Crystal record: ScTaFe4 (P-6m2)

The starting structure is that of TaFe2 (P6_3/mmc), with 1/2 of the Ta replaced by Sc in one ordered arrangement.

How was it computed?
We optimised the atoms and lattice with plane-wave PBEsol in VASP, keeping the symmetry. We then ran r2SCAN (Quantum ESPRESSO) on the result.

Computing times, on virtual CPUs of a shared server
Method | k-points | One run
PBEsol (VASP) | 8×8×4 | not given
r2SCAN (Quantum ESPRESSO) | 8×8×4 | 54 min on 16 CPUs
One run is the wall time to compute the 12-atom cell from scratch, at fixed geometry with those k-points, plus any analysis of its bands, orbitals and charges, which differs between methods.

The density of states is a broadened average over interpolated bands, and can be 20% or more from the value at the Fermi level itself. The spins were started parallel.

What does the calculation predict?
Property | Method and value
Formation energy (eV/atom) | PBEsol gives −0.247
Spin moment per atom (μB) | PBEsol gives 0.84, r2SCAN gives 1.26
Volume per atom (Å³) | PBEsol gives 12.89
Density of states within 0.4 eV of E_F (states/eV per atom) | PBEsol gives 1.06, r2SCAN gives 0.50

It has no band gap in PBEsol, and the states at the Fermi level are mainly Fe d. In Quantum ESPRESSO, PBEsol gives a spin moment per atom of 0.92 μB.

What has been measured?
The measured ordered moment of Fe is 0.32 μB at 2 K (Diop et al., 2022; on samples of about this composition whose sites are disordered; it includes the orbital moment), while PBEsol gives 1.51 μB.

Where are the atoms?
Hexagonal, P-6m2 (No. 187), with a = 4.784 Å, c = 7.806 Å
Sc 2i (2/3, 1/3, 0.187)
Fe 3k (0.3357, 0.1678, 1/2), 3j (0.1690, 0.3380, 0), 2g (0, 0, 0.251)
Ta 2h (1/3, 2/3, 0.315)